Relaxed structures: ZrTiCoSi2

In ZrTiCoSi2, one Zr atom in 5 was replaced by Mn, Nb or Hf. All runs used one cell of 25 atoms, in which the atoms and the lattice relaxed.

ZrTiCoSi2 (I-4m2), spin-polarized, relaxed in PBEsol:
{"group": "I-4m2", "cell": {"a": 3.758, "c": 10.594}, "sites": [["Co", "2d", 0, 0.5, 0.75], ["Si", "4e", 0, 0, 0.3913], ["Ti", "2c", 0, 0.5, 0.25], ["Zr", "2a", 0, 0, 0]]}

Mn substituting for Zr in ZrTiCoSi2 (I-4m2), 1 in 5, spin-polarized, relaxed in PBEsol:
{"group": "I-4", "cell": {"a": 8.364, "c": 10.612}, "sites": [["Co", "2d", 0, 0.5, 0.75], ["Co", "8g", 0.1008, 0.2016, 0.2539], ["Mn", "2a", 0, 0, 0], ["Si", "4e", 0, 0, 0.3926], ["Si", "8g", 0.0966, 0.7016, 0.1055], ["Si", "8g", 0.1007, 0.7018, 0.889], ["Ti", "2c", 0, 0.5, 0.25], ["Ti", "8g", 0.101, 0.1951, 0.7519], ["Zr", "8g", 0.0983, 0.7, 0.5035]]}

Nb substituting for Zr in ZrTiCoSi2 (I-4m2), 1 in 5, spin-polarized, relaxed in PBEsol:
{"group": "I-4", "cell": {"a": 8.317, "c": 10.69}, "sites": [["Co", "2d", 0, 0.5, 0.75], ["Co", "8g", 0.1004, 0.2013, 0.2553], ["Nb", "2a", 0, 0, 0], ["Si", "4e", 0, 0, 0.3929], ["Si", "8g", 0.0952, 0.7059, 0.1081], ["Si", "8g", 0.0994, 0.7082, 0.8931], ["Ti", "2c", 0, 0.5, 0.25], ["Ti", "8g", 0.1004, 0.2018, 0.7476], ["Zr", "8g", 0.0991, 0.6983, 0.5009]]}

Hf substituting for Zr in ZrTiCoSi2 (I-4m2), 1 in 5, spin-polarized, relaxed in PBEsol:
{"group": "I-4", "cell": {"a": 8.398, "c": 10.58}, "sites": [["Co", "2d", 0, 0.5, 0.75], ["Co", "8g", 0.0999, 0.2, 0.2491], ["Hf", "2a", 0, 0, 0], ["Si", "4e", 0, 0, 0.3914], ["Si", "8g", 0.1002, 0.7, 0.1084], ["Si", "8g", 0.1004, 0.7, 0.8912], ["Ti", "2c", 0, 0.5, 0.25], ["Ti", "8g", 0.0998, 0.1995, 0.7505], ["Zr", "8g", 0.0997, 0.7, 0.5002]]}
